Relaxed structures: Pt4Pd5Ge4

One point defect at a time was put into Pt4Pd5Ge4: Ge vacancy; Pt vacancy. The perfect cell has 26 atoms. Its lattice was held, and the atoms relaxed.

Pt4Pd5Ge4 (P-1), relaxed in r2SCAN:
{"group": "P-1", "cell": {"a": 3.948, "b": 7.365, "c": 7.365, "alpha": 85.88, "beta": 74.45, "gamma": 74.45}, "sites": [["Ge", "2i", 0.0801, 0.68, 0.1599], ["Ge", "2i", 0.2399, 0.8401, 0.68], ["Pd", "1a", 0, 0, 0], ["Pd", "2i", 0.3111, 0.3081, 0.0695], ["Pd", "2i", 0.381, 0.9303, 0.308], ["Pt", "2i", 0.1103, 0.2913, 0.4882], ["Pt", "2i", 0.4016, 0.4883, 0.7086]]}

Pt4Pd5Ge4 (P-1), relaxed in PBEsol:
{"group": "P-1", "cell": {"a": 3.968, "b": 7.273, "c": 7.273, "alpha": 85.73, "beta": 74.17, "gamma": 74.17}, "sites": [["Ge", "2i", 0.0863, 0.6743, 0.153], ["Ge", "2i", 0.2395, 0.8469, 0.6743], ["Pd", "1a", 0, 0, 0], ["Pd", "2i", 0.3126, 0.3025, 0.0723], ["Pd", "2i", 0.3847, 0.9276, 0.3026], ["Pt", "2i", 0.109, 0.2902, 0.4916], ["Pt", "2i", 0.3993, 0.4916, 0.7099]]}

A neutral Ge vacancy in Pt4Pd5Ge4 (P-1), 26-atom cell, relaxed in r2SCAN:
25
Lattice="-5.0173 -5.0173 -1.9738 5.0173 -5.0173 -1.9738 0 0 7.8951" pbc="T T T"
Pd 1.151 -8.171 -1.958
Pt -1.045 -6.048 -1.979
Ge 2.652 -5.887 -1.985
Ge -0.783 -7.594 -0.026
Pd -3.123 -6.169 0.003
Pt 1.108 -5.961 -0.021
Pt -1.155 -3.997 -0.048
Pd 3.135 -3.809 0.001
Ge 0.84 -2.398 -0.005
Pd -0.005 -0.02 -0.007
Pd 1.162 -8.184 1.966
Pt -0.967 -6.119 1.983
Ge 2.581 -5.911 1.988
Pd 4.996 -5.025 1.979
Ge -2.59 -4.214 1.967
Pt 0.999 -3.913 1.972
Pd -1.172 -1.884 1.994
Pd -3.115 -6.198 3.944
Pd 3.141 -3.819 3.945
Ge -0.741 -7.637 3.976
Pt 1.129 -6.019 3.973
Pt -1.167 -4.038 3.995
Ge 0.783 -2.433 3.95
Pt 0.97 -3.928 5.919
Pd -1.151 -1.905 5.9

A neutral Ge vacancy in Pt4Pd5Ge4 (P-1), 26-atom cell, relaxed in PBEsol:
25
Lattice="-4.9477 -4.9477 -1.984 4.9477 -4.9477 -1.984 0 0 7.936" pbc="T T T"
Pd 1.095 -8.063 -1.985
Pt -1.066 -5.946 -1.987
Ge 2.624 -5.884 -2
Pt -1.128 -3.909 -0.05
Ge -0.841 -7.492 -0.026
Pd -3.096 -6.038 0.01
Pt 1.078 -5.902 -0.021
Pd 3.106 -3.811 0
Ge 0.899 -2.354 -0.005
Pd 0.012 -0.016 -0.006
Pd 1.115 -8.082 1.995
Pt -0.977 -6.018 1.99
Ge 2.548 -5.898 2.002
Pd 4.927 -4.947 1.991
Ge -2.564 -4.084 1.976
Pt 1.002 -3.87 1.978
Pd -1.113 -1.841 2.004
Ge -0.798 -7.532 3.995
Pd -3.085 -6.068 3.958
Pt 1.091 -5.939 3.993
Pt -1.136 -3.956 4.015
Pd 3.108 -3.806 3.966
Ge 0.834 -2.391 3.971
Pd -1.096 -1.863 5.929
Pt 0.987 -3.888 5.954

A neutral Pt vacancy in Pt4Pd5Ge4 (P-1), 26-atom cell, relaxed in r2SCAN:
25
Lattice="-5.0173 -5.0173 -1.9738 5.0173 -5.0173 -1.9738 0 0 7.8951" pbc="T T T"
Pd 1.227 -8.134 -1.986
Pt -0.997 -6.129 -1.953
Ge 2.566 -5.688 -1.969
Pd 3.014 -3.802 -0.11
Ge 0.786 -2.434 -0.051
Ge -0.818 -7.642 0.003
Pd -3.151 -6.194 0.028
Pt 1.094 -5.959 -0.037
Pt -1.043 -4.06 -0.02
Pd 1.245 -8.145 1.972
Pt -0.958 -6.116 1.961
Ge 2.584 -5.822 1.974
Pd 4.971 -5.016 1.98
Ge -2.613 -4.234 1.958
Pt 1.003 -3.876 1.977
Pd -1.237 -1.93 1.951
Pd 0.011 -10.022 3.931
Pd -3.104 -6.365 3.935
Ge -0.747 -7.608 3.956
Pt 1.126 -5.941 3.989
Pt -1.063 -4.082 3.959
Ge 0.766 -2.456 4.012
Pd 3.019 -3.767 4.059
Ge -2.569 -4.204 5.927
Pd -1.105 -1.92 5.927

A neutral Pt vacancy in Pt4Pd5Ge4 (P-1), 26-atom cell, relaxed in PBEsol:
25
Lattice="-4.9477 -4.9477 -1.984 4.9477 -4.9477 -1.984 0 0 7.936" pbc="T T T"
Pd 1.164 -8.029 -1.995
Pt -1.006 -6.029 -1.97
Ge 2.514 -5.632 -1.979
Pd 3.022 -3.801 -0.067
Ge 0.836 -2.408 -0.064
Ge -0.865 -7.543 0
Pd -3.112 -6.082 0.021
Pt 1.066 -5.903 -0.029
Pt -1.027 -3.989 -0.017
Pd -1.179 -1.885 1.948
Pd 1.165 -8.055 1.982
Pt -0.964 -6.02 1.976
Ge 2.558 -5.814 1.984
Pd 4.917 -4.97 1.979
Ge -2.587 -4.115 1.965
Pt 1.013 -3.832 1.989
Ge -0.799 -7.511 3.977
Pd -3.072 -6.177 3.958
Pt 1.097 -5.881 4.002
Pt -1.051 -3.991 3.975
Pd 3.034 -3.773 4.04
Ge 0.827 -2.432 4.049
Pd -4.939 -4.943 5.947
Ge -2.545 -4.082 5.96
Pd -1.066 -1.875 5.969
